Computed properties of Th4O4SeS3 (I4mm)

This crystal was modelled from ThOTe (P4/nmm) by replacing Te by Se, then replacing 75% of the Se by S in an ordered pattern.

Method
r2SCAN: meta-GGA DFT, gave the structure
HSE03: hybrid DFT, at the r2SCAN geometry
PBEsol: plane-wave DFT, relaxed for itself

Computing times, on virtual CPUs of a shared Intel Xeon (Granite Rapids) server
Method | k-points | One run
r2SCAN | 5×5×5 | 2.4 min on 1 CPU
PBEsol | 5×5×5 | 1.7 min on 1 CPU
r2SCAN+D3(BJ) | 5×5×5 | 64 s on 1 CPU
HSE03 | 3×3×3 | 5.1 min on 1 CPU
One run is the wall time to compute the 12-atom cell from scratch, at fixed geometry with those k-points, plus any analysis of its bands, orbitals and charges, which differs between methods.

Spin-orbit coupling is left out of the properties listed below, though the crystal holds Th. The formation energy's elemental references include the S8 molecule.

Structure
The crystal is tetragonal (I4mm). Its primitive cell in extended XYZ format, in Å:
12
Lattice="-3.9925 3.9925 0 -3.9925 -3.9925 0 3.9925 0 6.8524" pbc="T T T"
O 1.988 -1.996 6.848
O -1.988 -1.996 6.848
O 0 -3.985 6.848
O 0 -0.008 6.848
S 1.996 0 4.391
S -1.996 0 4.391
S -3.993 1.996 2.448
Se -3.993 -1.996 2.515
Th -5.989 0 1.339
Th -1.996 0 1.339
Th 0 1.996 5.54
Th 0 -1.996 5.464

Properties
Property | r2SCAN | HSE03 | PBEsol
Band gap (eV) | 1.46 | 1.73 | 0.82
Formation energy (eV/atom) | −3.332 | n/a | −3.081
Volume per atom (Å³) | 18.20 | n/a | 17.63
Mean static permittivity | 25.1 | n/a | n/a
Bulk modulus (GPa) | n/a | n/a | 142
Harmonic-mean electron mass (m_e) | 0.501 | n/a | 0.464

In r2SCAN the gap is direct in this ordered cell; the valence edge is mainly S p and Se p; the conduction edge is mainly Th d and Th f.

Stability
At 0 K, r2SCAN finds no imaginary vibration at the zone centre. Its r2SCAN energy of mixing from ThOSe and ThOS in the P4/nmm structure is +8 meV/atom.